Relaxed structures: Ga2SeS

One point defect at a time was put into Ga2SeS: S vacancy; Ga-on-S antisite; Ga vacancy (next to 1 Ga and 3 Se). The perfect cell has 32 atoms. Its lattice was held, and the atoms relaxed.

A neutral S vacancy in Ga2SeS (R-3m), 32-atom cell, relaxed in r2SCAN+D3(BJ):
{"group": "R3m", "cell": {"a": 7.355, "c": 47.294}, "sites": [["Ga", "3a", 0, 0, 0.0251], ["Ga", "3a", 0, 0, 0.475], ["Ga", "3a", 0, 0, 0.5264], ["Ga", "3a", 0, 0, 0.974], ["Ga", "9b", 0.0003, 0.5002, 0.025], ["Ga", "9b", 0.0057, 0.5029, 0.475], ["Ga", "9b", 0.0198, 0.5099, 0.5269], ["Ga", "9b", 0.1667, 0.3333, 0.307], ["S", "3a", 0, 0, 0.1215], ["S", "9b", 0.0008, 0.5004, 0.1196], ["S", "9b", 0.0008, 0.5004, 0.8806], ["Se", "3a", 0, 0, 0.3835], ["Se", "3a", 0, 0, 0.6153], ["Se", "9b", 0.0003, 0.5002, 0.3835], ["Se", "9b", 0.001, 0.5005, 0.6152]]}

A neutral S vacancy in Ga2SeS (R-3m), 32-atom cell, relaxed in rVV10:
{"group": "R3m", "cell": {"a": 7.523, "c": 47.153}, "sites": [["Ga", "3a", 0, 0, 0.0258], ["Ga", "3a", 0, 0, 0.4746], ["Ga", "3a", 0, 0, 0.5271], ["Ga", "3a", 0, 0, 0.9735], ["Ga", "9b", 0.0004, 0.5002, 0.0255], ["Ga", "9b", 0.0056, 0.5028, 0.4743], ["Ga", "9b", 0.0197, 0.5099, 0.5276], ["Ga", "9b", 0.1667, 0.3334, 0.3064], ["S", "3a", 0, 0, 0.1206], ["S", "9b", 0.0005, 0.5002, 0.8815], ["S", "9b", 0.0012, 0.5006, 0.1187], ["Se", "3a", 0, 0, 0.3847], ["Se", "3a", 0, 0, 0.6141], ["Se", "9b", 0.0004, 0.5002, 0.3847], ["Se", "9b", 0.0013, 0.5006, 0.614]]}

A neutral Ga-on-S antisite in Ga2SeS (R-3m), 32-atom cell, spin-polarized, relaxed in r2SCAN+D3(BJ):
{"group": "R3m", "cell": {"a": 7.355, "c": 47.294}, "sites": [["Ga", "3a", 0, 0, 0.0253], ["Ga", "3a", 0, 0, 0.4755], ["Ga", "3a", 0, 0, 0.527], ["Ga", "3a", 0, 0, 0.878], ["Ga", "3a", 0, 0, 0.9742], ["Ga", "9b", 0.0001, 0.5, 0.9733], ["Ga", "9b", 0.0008, 0.5004, 0.0247], ["Ga", "9b", 0.1701, 0.3402, 0.8083], ["Ga", "9b", 0.1758, 0.3516, 0.8603], ["S", "3a", 0, 0, 0.1178], ["S", "9b", 0.1667, 0.3334, 0.454], ["S", "9b", 0.1667, 0.3334, 0.2157], ["Se", "3a", 0, 0, 0.3833], ["Se", "3a", 0, 0, 0.615], ["Se", "9b", 0.0014, 0.5007, 0.3832], ["Se", "9b", 0.0028, 0.5014, 0.6149]]}

A neutral Ga-on-S antisite in Ga2SeS (R-3m), 32-atom cell, spin-polarized, relaxed in rVV10:
{"group": "R3m", "cell": {"a": 7.523, "c": 47.153}, "sites": [["Ga", "3a", 0, 0, 0.0262], ["Ga", "3a", 0, 0, 0.4741], ["Ga", "3a", 0, 0, 0.5266], ["Ga", "3a", 0, 0, 0.8856], ["Ga", "3a", 0, 0, 0.974], ["Ga", "9b", 0.0005, 0.5003, 0.0252], ["Ga", "9b", 0.167, 0.334, 0.306], ["Ga", "9b", 0.1674, 0.3347, 0.8077], ["Ga", "9b", 0.1694, 0.3387, 0.861], ["S", "3a", 0, 0, 0.118], ["S", "9b", 0.1667, 0.3334, 0.4522], ["S", "9b", 0.1668, 0.3335, 0.2155], ["Se", "3a", 0, 0, 0.3843], ["Se", "3a", 0, 0, 0.6136], ["Se", "9b", 0.0016, 0.5008, 0.3845], ["Se", "9b", 0.0042, 0.5021, 0.6137]]}

A neutral Ga vacancy (next to 1 Ga and 3 Se) in Ga2SeS (R-3m), 32-atom cell, relaxed in r2SCAN+D3(BJ):
{"group": "R3m", "cell": {"a": 7.355, "c": 47.294}, "sites": [["Ga", "3a", 0, 0, 0.0009], ["Ga", "3a", 0, 0, 0.475], ["Ga", "3a", 0, 0, 0.5267], ["Ga", "9b", 0.0003, 0.5001, 0.5266], ["Ga", "9b", 0.0022, 0.5011, 0.9754], ["Ga", "9b", 0.1668, 0.3336, 0.8084], ["Ga", "9b", 0.1678, 0.3356, 0.3597], ["S", "3a", 0, 0, 0.1199], ["S", "3a", 0, 0, 0.8817], ["S", "9b", 0.0004, 0.5002, 0.8817], ["S", "9b", 0.1669, 0.3337, 0.4533], ["Se", "3a", 0, 0, 0.3839], ["Se", "3a", 0, 0, 0.6178], ["Se", "9b", 0.0369, 0.5184, 0.6259], ["Se", "9b", 0.1851, 0.3702, 0.7091]]}

A neutral Ga vacancy (next to 1 Ga and 3 Se) in Ga2SeS (R-3m), 32-atom cell, relaxed in rVV10:
{"group": "R3m", "cell": {"a": 7.523, "c": 47.153}, "sites": [["Ga", "3a", 0, 0, 0.0009], ["Ga", "3a", 0, 0, 0.4744], ["Ga", "3a", 0, 0, 0.5273], ["Ga", "9b", 0.0002, 0.5001, 0.5272], ["Ga", "9b", 0.0036, 0.5018, 0.9746], ["Ga", "9b", 0.1668, 0.3335, 0.8078], ["Ga", "9b", 0.1687, 0.3373, 0.3604], ["S", "3a", 0, 0, 0.119], ["S", "3a", 0, 0, 0.8827], ["S", "9b", 0.0004, 0.5002, 0.8827], ["S", "9b", 0.1669, 0.3337, 0.4523], ["Se", "3a", 0, 0, 0.3849], ["Se", "3a", 0, 0, 0.6167], ["Se", "9b", 0.0357, 0.5178, 0.6242], ["Se", "9b", 0.1845, 0.3689, 0.7108]]}
